Relaxed structures: WMo2Re2S10

Biaxial strain was applied to a sheet of WMo2Re2S10 in its plane. Positive strain is tensile. Only the atoms relaxed in the strained cells.

A sheet of WMo2Re2S10, relaxed in PBE:
15
Lattice="14.245 0.0038 0 -0.3446 3.1104 0 0 0 16.2308" pbc="T T F"
S 3.659 0.405 6.486
S 9.451 1.047 6.533
S 0.746 1.657 6.532
S 12.065 2.911 6.532
S 6.44 2.288 6.712
Re 5.371 0.595 8.101
Mo 11.31 1.253 8.101
W 2.57 1.859 8.101
Re 8.477 2.513 8.101
Mo 13.888 3.113 8.101
S 6.44 2.288 9.49
S 3.659 0.405 9.716
S 9.451 1.047 9.669
S 0.746 1.657 9.671
S 12.065 2.911 9.671

A sheet of WMo2Re2S10, +1.2% biaxial strain in its plane, relaxed in PBE:
15
Lattice="14.4161 0.0037 0 -0.3488 3.1481 0 0 0 16.2308" pbc="T T F"
S 3.699 0.41 6.509
S 0.753 1.677 6.542
S 12.213 2.946 6.544
S 9.568 1.06 6.551
S 6.516 2.315 6.725
Re 5.441 0.603 8.101
Mo 11.454 1.269 8.101
W 2.592 1.88 8.101
Re 8.577 2.544 8.101
Mo 14.056 3.151 8.101
S 6.516 2.315 9.477
S 3.699 0.41 9.693
S 9.568 1.06 9.651
S 0.753 1.677 9.66
S 12.213 2.946 9.658

A sheet of WMo2Re2S10, +2.4% biaxial strain in its plane, relaxed in PBE:
15
Lattice="14.587 0.0037 0 -0.3529 3.1854 0 0 0 16.2308" pbc="T T F"
S 3.741 0.414 6.53
S 9.683 1.073 6.569
S 0.761 1.697 6.553
S 12.359 2.981 6.556
S 6.591 2.342 6.736
Re 5.512 0.611 8.101
Mo 11.596 1.285 8.101
W 2.617 1.902 8.101
Re 8.675 2.573 8.101
Mo 14.224 3.188 8.101
S 6.591 2.342 9.466
S 9.683 1.073 9.634
S 0.761 1.697 9.65
S 12.359 2.981 9.646
S 3.741 0.414 9.673

A sheet of WMo2Re2S10, +3.6% biaxial strain in its plane, relaxed in PBE:
15
Lattice="14.758 0.0038 0 -0.357 3.2227 0 0 0 16.2308" pbc="T T F"
S 3.785 0.419 6.549
S 9.797 1.085 6.586
S 0.771 1.717 6.564
S 12.506 3.017 6.568
S 6.664 2.369 6.746
Re 5.583 0.618 8.101
Mo 11.737 1.3 8.101
W 2.644 1.924 8.101
Re 8.771 2.603 8.101
Mo 14.392 3.226 8.101
S 6.664 2.369 9.457
S 9.797 1.085 9.617
S 0.771 1.717 9.639
S 12.506 3.017 9.635
S 3.785 0.419 9.654
